Orthorhombic Ni3Cu2Al5 from first principles

The starting structure is that of NiAl (Pm-3m), with 2/5 of the Ni replaced by Cu in one ordered arrangement.

r2SCAN: meta-GGA DFT (VASP), gave the structure
PBEsol: plane-wave DFT (VASP), relaxed for itself
PET-OMat-S: machine-learned potential, relaxed for itself

Computing times, on virtual CPUs of a shared AMD EPYC server
Method | k-points | One run
r2SCAN (VASP) | 11×8×8 | 4 min on 6 CPUs
PBEsol (VASP) | 11×8×8 | 3.1 min on 2 CPUs
PET-OMat-S | n/a | under 1 s on 1 CPU
One run is the wall time to compute the 10-atom cell from scratch, at fixed geometry with those k-points, plus any analysis of its bands, orbitals and charges, which differs between methods.

The properties listed below are for a state with no moment on Ni. The density of states is a broadened average over interpolated bands, and can be 20% or more from the value at the Fermi level itself.

The crystal is orthorhombic (Cmmm). Its primitive cell in fractional coordinates:
a, b, c = 2.924, 4.072, 10.412 Å; α, β, γ = 78.72°, 90°, 90°
Al 0.5 0.0963 0.8074
Al 0.5 0.5 0
Al 0.5 0.9037 0.1926
Al 0.5 0.3035 0.3931
Al 0.5 0.6965 0.6069
Ni 0 0.6 0.8001
Ni 0 0 0
Ni 0 0.4 0.1999
Cu 0 0.7996 0.4008
Cu 0 0.2004 0.5992

Property | Method and value
Formation energy (eV/atom) | r2SCAN gives −0.518, PBEsol gives −0.503, PET-OMat-S gives −0.481
Volume per atom (Å³) | r2SCAN gives 12.16, PBEsol gives 12.17, PET-OMat-S gives 12.46
Bulk modulus (GPa) | PBEsol gives 155, PET-OMat-S gives 141
Density of states at E_F (states/eV per atom) | r2SCAN gives 0.25, PBEsol gives 0.26
Highest phonon at Γ (cm⁻¹) | PBEsol gives 349, PET-OMat-S gives 335

It has no band gap in r2SCAN. The force field EAM disagrees on the volume per atom, giving 13.97 Å³.

A sample of this composition has been made, with a cell that fits Pm-3m (Garcia-Galan et al., 2002).

At 0 K, PBEsol finds no imaginary vibration at the zone centre.